Relaxed structures: Ru2Ni

In Ru2Ni, one Ni atom in 12 was replaced by Co or Au. All runs used one cell of 36 atoms, in which the atoms and the lattice relaxed.

Ru2Ni (Cmcm), relaxed in r2SCAN:
{"group": "Cmcm", "cell": {"a": 7.912, "b": 4.506, "c": 4.211}, "sites": [["Ni", "4c", 0, 0.165, 0.25], ["Ru", "8g", 0.1618, 0.3246, 0.75]]}

Ru2Ni (Cmcm), relaxed in PBEsol:
{"group": "Cmcm", "cell": {"a": 7.876, "b": 4.491, "c": 4.196}, "sites": [["Ni", "4c", 0, 0.1649, 0.25], ["Ru", "8g", 0.1621, 0.3251, 0.75]]}

Co substituting for Ni in Ru2Ni (Cmcm), 1 in 12, relaxed in r2SCAN:
{"group": "Imm2", "cell": {"a": 7.91, "b": 8.415, "c": 13.521}, "sites": [["Co", "2b", 0, 0.5, 0.6132], ["Ni", "2a", 0, 0, 0.2782], ["Ni", "2a", 0, 0, 0.6114], ["Ni", "2a", 0, 0, 0.9451], ["Ni", "2b", 0, 0.5, 0.2784], ["Ni", "2b", 0, 0.5, 0.9448], ["Ni", "4d", 0, 0.2498, 0.0548], ["Ni", "4d", 0, 0.2501, 0.3882], ["Ni", "4d", 0, 0.2513, 0.7216], ["Ru", "4c", 0.1609, 0, 0.442], ["Ru", "4c", 0.1612, 0.5, 0.4421], ["Ru", "4c", 0.1614, 0, 0.7744], ["Ru", "4c", 0.1615, 0.5, 0.7745], ["Ru", "4c", 0.1618, 0.5, 0.108], ["Ru", "4c", 0.1622, 0, 0.1083], ["Ru", "8e", 0.1618, 0.25, 0.2251], ["Ru", "8e", 0.1619, 0.2518, 0.5583], ["Ru", "8e", 0.1621, 0.25, 0.8918]]}

Co substituting for Ni in Ru2Ni (Cmcm), 1 in 12, relaxed in PBEsol:
{"group": "Imm2", "cell": {"a": 7.875, "b": 8.385, "c": 13.476}, "sites": [["Co", "2b", 0, 0.5, 0.613], ["Ni", "2a", 0, 0, 0.2783], ["Ni", "2a", 0, 0, 0.6114], ["Ni", "2a", 0, 0, 0.9451], ["Ni", "2b", 0, 0.5, 0.2784], ["Ni", "2b", 0, 0.5, 0.9449], ["Ni", "4d", 0, 0.2498, 0.0548], ["Ni", "4d", 0, 0.2501, 0.3881], ["Ni", "4d", 0, 0.2513, 0.7216], ["Ru", "4c", 0.1614, 0, 0.4421], ["Ru", "4c", 0.1616, 0.5, 0.4423], ["Ru", "4c", 0.1618, 0, 0.7747], ["Ru", "4c", 0.1619, 0.5, 0.7747], ["Ru", "4c", 0.1622, 0.5, 0.1083], ["Ru", "4c", 0.1627, 0, 0.1085], ["Ru", "8e", 0.1622, 0.25, 0.2249], ["Ru", "8e", 0.1622, 0.2516, 0.5581], ["Ru", "8e", 0.1624, 0.25, 0.8916]]}

Au substituting for Ni in Ru2Ni (Cmcm), 1 in 12, relaxed in r2SCAN:
{"group": "Imm2", "cell": {"a": 7.938, "b": 8.477, "c": 13.596}, "sites": [["Au", "2b", 0, 0.5, 0.6115], ["Ni", "2a", 0, 0, 0.2787], ["Ni", "2a", 0, 0, 0.6119], ["Ni", "2a", 0, 0, 0.9444], ["Ni", "2b", 0, 0.5, 0.2776], ["Ni", "2b", 0, 0.5, 0.9452], ["Ni", "4d", 0, 0.2466, 0.7232], ["Ni", "4d", 0, 0.2494, 0.3883], ["Ni", "4d", 0, 0.2509, 0.0553], ["Ru", "4c", 0.1569, 0, 0.1085], ["Ru", "4c", 0.1598, 0.5, 0.109], ["Ru", "4c", 0.1618, 0, 0.7747], ["Ru", "4c", 0.1624, 0, 0.4413], ["Ru", "4c", 0.1651, 0.5, 0.7797], ["Ru", "4c", 0.1651, 0.5, 0.4377], ["Ru", "8e", 0.1615, 0.2494, 0.8916], ["Ru", "8e", 0.1616, 0.2501, 0.2251], ["Ru", "8e", 0.1661, 0.2428, 0.557]]}

Au substituting for Ni in Ru2Ni (Cmcm), 1 in 12, relaxed in PBEsol:
{"group": "Imm2", "cell": {"a": 7.904, "b": 8.443, "c": 13.547}, "sites": [["Au", "2b", 0, 0.5, 0.6116], ["Ni", "2a", 0, 0, 0.2788], ["Ni", "2a", 0, 0, 0.6119], ["Ni", "2a", 0, 0, 0.9444], ["Ni", "2b", 0, 0.5, 0.2778], ["Ni", "2b", 0, 0.5, 0.9452], ["Ni", "4d", 0, 0.2468, 0.7231], ["Ni", "4d", 0, 0.2495, 0.3883], ["Ni", "4d", 0, 0.2508, 0.0551], ["Ru", "4c", 0.1574, 0, 0.1087], ["Ru", "4c", 0.1603, 0.5, 0.1091], ["Ru", "4c", 0.1621, 0, 0.7748], ["Ru", "4c", 0.1626, 0, 0.4416], ["Ru", "4c", 0.1653, 0.5, 0.7796], ["Ru", "4c", 0.1654, 0.5, 0.4382], ["Ru", "8e", 0.1618, 0.2495, 0.8914], ["Ru", "8e", 0.1619, 0.2501, 0.2249], ["Ru", "8e", 0.1663, 0.2434, 0.5569]]}
